Relaxed structures: Ti3NbN4

Films of Ti3NbN4 with (11-20) faces were cut to different thicknesses. Each has the bulk's composition, and bare surfaces. Indices refer to the conventional cell of the ordered crystal (R-3m). On the cubic axes of the simpler crystal in which Ti and Nb aren't told apart, (11-20) is of the type {110}. The in-plane lattice was held at the bulk's, and all atoms relaxed.

The (11-20) surface of Ti3NbN4 (R-3m), 4.5 Å film, relaxed in LDA (Quantum ESPRESSO):
24
Lattice="9.9718 0.0005 0 -0.8872 5.0741 0 0 0 15.976" pbc="T T F"
N 8.568 0.634 6.507
N 5.889 1.904 6.543
N 3.196 3.171 6.543
N 0.517 4.441 6.507
Ti 2.33 1.267 6.647
Ti 6.755 3.807 6.647
Ti 4.986 0 6.654
Nb -0.444 2.537 6.672
Nb 0 0 7.988
N 3.653 0.629 7.988
Ti 7.188 1.279 7.988
N 1.034 1.897 7.988
Ti 4.542 2.537 7.988
N 8.05 3.178 7.988
Ti 1.896 3.796 7.988
N 5.432 4.445 7.988
Ti 4.986 0 9.322
Ti 2.33 1.267 9.329
Nb -0.444 2.537 9.304
Ti 6.755 3.807 9.329
N 5.889 1.904 9.433
N 3.196 3.171 9.433
N 8.568 0.634 9.469
N 0.517 4.441 9.469

The (11-20) surface of Ti3NbN4 (R-3m), 6.0 Å film, relaxed in LDA (Quantum ESPRESSO):
32
Lattice="9.9718 0.0005 0 -0.8872 5.0741 0 0 0 17.464" pbc="T T F"
N 8.568 0.613 6.506
N 0.516 4.461 6.506
N 5.884 1.891 6.555
N 3.201 3.184 6.555
Ti 4.986 0 6.69
Ti 2.307 1.27 6.679
Nb -0.444 2.537 6.659
Ti 6.778 3.805 6.679
Nb 0 0 7.942
Ti 7.214 1.26 7.889
Ti 4.542 2.537 7.917
Ti 1.871 3.814 7.889
N 3.645 0.636 7.961
N 1.027 1.907 7.958
N 8.057 3.167 7.958
N 5.44 4.439 7.961
Ti 4.986 0 9.547
N 8.501 0.63 9.506
N 5.883 1.902 9.503
Nb -0.444 2.537 9.522
N 3.201 3.173 9.503
N 0.584 4.444 9.506
Ti 2.314 1.277 9.575
Ti 6.77 3.797 9.575
Nb 0 0 10.805
Ti 7.221 1.268 10.785
Ti 4.542 2.537 10.774
Ti 1.863 3.807 10.785
N 3.644 0.647 10.909
N 5.44 4.428 10.909
N 0.96 1.924 10.958
N 8.125 3.15 10.958

The (11-20) surface of Ti3NbN4 (R-3m), 7.4 Å film, relaxed in LDA (Quantum ESPRESSO):
40
Lattice="9.9718 0.0005 0 -0.8872 5.0741 0 0 0 18.9519" pbc="T T F"
N 8.531 0.61 6.46
N 0.553 4.464 6.46
N 5.873 1.896 6.566
Nb -0.444 2.537 6.618
N 3.212 3.179 6.566
Ti 4.986 0 6.716
Ti 2.288 1.275 6.678
Ti 6.796 3.8 6.678
Nb 0 0 7.808
Ti 7.213 1.273 7.865
Ti 4.542 2.537 7.903
Ti 1.871 3.801 7.865
N 3.639 0.634 7.979
N 0.997 1.917 7.981
N 8.088 3.158 7.981
N 5.445 4.44 7.979
Ti 4.986 0 9.476
N 8.59 0.604 9.476
Ti 2.303 1.28 9.476
N 5.905 1.896 9.476
Nb -0.444 2.537 9.476
N 3.179 3.179 9.476
Ti 6.781 3.794 9.476
N 0.495 4.471 9.476
N 3.639 0.634 10.973
N 0.997 1.917 10.971
Ti 4.542 2.537 11.049
N 8.088 3.158 10.971
N 5.445 4.44 10.973
Nb 0 0 11.144
Ti 7.213 1.273 11.086
Ti 1.871 3.801 11.086
Ti 4.986 0 12.236
Ti 2.288 1.275 12.274
Nb -0.444 2.537 12.334
Ti 6.796 3.8 12.274
N 5.873 1.896 12.386
N 3.212 3.179 12.386
N 8.531 0.61 12.492
N 0.553 4.464 12.492
